Au3NiSn3 (R-3)

This crystal was derived from Au3AgSn3 (R-3) by replacing Ag by Cu, then replacing Cu by Ni.

Structure relaxed by r2SCAN in a DFT program. Relaxed separately: the hybrid HSE06, PBEsol and the machine-learned potential PET-OMat-S.

Computing times, on virtual CPUs of a shared AMD EPYC server
Method | k-points | One run
r2SCAN | 5×5×5 | 90 s on 1 CPU
PBEsol | 5×5×5 | 58 s on 1 CPU
r2SCAN (second run) | 5×5×5 | 51 s on 1 CPU
HSE06 | 5×5×5 | 62 s on 8 CPUs
PET-OMat-S | n/a | under 1 s on 1 CPU
One run is the wall time to compute the 14-atom cell from scratch, at fixed geometry with those k-points, plus any analysis of its bands, orbitals and charges, which differs between methods.

An atom moved by 0.9 Å as the cell relaxed, so its bonds may not be those that it was built with. A machine-learned potential finds that this structure, once disturbed, distorts and gains at least 52 meV per atom. The properties listed below are for a state with no moment on Ni. HSE06 tends to make a metal's bands too wide and its moments too large, so a GGA is often nearer to measurement. The density of states is a broadened average over interpolated bands, and can be 20% or more from the value at the Fermi level itself.

The crystal is trigonal, R-3 (No. 148, hexagonal axes), with a = 7.615 Å, c = 17.074 Å. Its sites are Ni 6c (0, 0, 0.1075); Sn 18f (0.2636, 0.3803, 0.0690); Au 18f (0.4299, 0.1286, 0.0980).

Property | r2SCAN | HSE06 | PBEsol | PET-OMat-S
Formation energy (eV/atom) | 0.031 | 0.000 | −0.071 | −0.066
Volume per atom (Å³) | 20.42 | 20.11 | 19.69 | 20.75
Density of states within 0.4 eV of E_F (states/eV per atom) | 0.44 | 0.33 | 0.42 | n/a

It has no band gap in r2SCAN, and the states at the Fermi level are mainly Sn p and Ni d. It has none in HSE06 either.

At 0 K, PET-OMat-S finds it unstable against strain. In r2SCAN it is unstable against its elements.